Nd3Co3Bi4 (I-43d)

The starting structure is that of Pr3Cu3Sb4 (I-43d), with Pr replaced by Nd, Cu replaced by Co, and Sb replaced by Bi.

VASP relaxed the atoms and the lattice in PBE, with PBE PAW potentials (Co, Nd_3, Bi), a 520 eV cutoff, Gaussian smearing of 0.1 eV and 4×4×4 k-points along the computed cell's own vectors. The spins are collinear and spin–orbit coupling is left out, so no moment has an orbital part. An atom's moment is the part within a sphere round it, so the atoms' moments needn't add up to the cell's. In a test, such moments on V to Ni lay typically 0.2 to 0.4 μB from measured ordered moments. In a test, a search of spin orders like the one below ended with antiparallel spins for three in four known antiferromagnets, and with parallel ones for seven in eight ferromagnets.

Computing times, on virtual CPUs of a shared Intel Xeon server
Method | k-points | Work | Runs | Total CPU time
PBE (VASP) | 4×4×4 | 1 cell of 20 atoms, relaxed | 4 | 8 h
A total includes any relaxation, mostly from another method's geometry, and further runs for band edges, spin states, other properties or references, whose cells and meshes can differ.

The 4f electrons of Nd are frozen in the core, as in Nd³⁺, so no computed moment includes theirs. By Hund's rules the free ion has 3.27 μB, from spin and orbit together, and a crystal's field can lower that. The PBE formation energy is against the pure elements, each relaxed by the same method, and has no fitted corrections. In a test on known compounds, such values lay typically 0.05 eV per atom from measured enthalpies, and over 0.18 in one case of ten. It doesn't show whether the crystal is stable against other compounds.

The crystal is cubic (I-43d). Its 20-atom cell in fractional coordinates:
a, b, c = 8.567, 8.567, 8.567 Å; α, β, γ = 109.47°, 109.47°, 109.47°
Co 0.375 0.25 0.625
Co 0.125 0.75 0.875
Co 0.25 0.625 0.375
Co 0.75 0.875 0.125
Co 0.625 0.375 0.25
Co 0.875 0.125 0.75
Nd 0.875 0.25 0.125
Nd 0.625 0.75 0.375
Nd 0.25 0.125 0.875
Nd 0.75 0.375 0.625
Nd 0.125 0.875 0.25
Nd 0.375 0.625 0.75
Bi 0.6495 0.5 0
Bi 0.5 0 0.6495
Bi 0 0.6495 0.5
Bi 0.8505 0.8505 0.8505
Bi 0.5 0 0.1495
Bi 0.1495 0.5 0
Bi 0 0.1495 0.5
Bi 0.3505 0.3505 0.3505

Spin moments in μB, without the 4f electrons of Nd, in the same order of atoms:
PBE: 0.98 0.98 0.98 0.98 0.98 0.98 0.01 0.01 0.01 0.01 0.01 0.01 0.04 0.04 0.04 0.04 0.04 0.04 0.04 0.04

Property | Method and value
Net spin moment of the 20-atom cell, without the 4f electrons of Nd | PBE gives 6.75 μB
Formation energy | PBE gives −0.367 eV/atom
Volume | PBE gives 24.20 Å³ per atom

In PBE the state given has parallel spins, and no gap or one of under 0.1 eV. Its spins started with sizes of 2.5 μB on Co. The crystal was first relaxed from a start with parallel spins, and two other patterns of signs were then tried at that geometry. The first state is the one given. The nearest other had antiparallel spins that cancel, and lay 30 meV per atom of Co above it. An order that wasn't tried may lie lower. The relaxation kept the symmetry of the atoms and their starting spins. Any distortions of under 0.02 Å were then averaged out.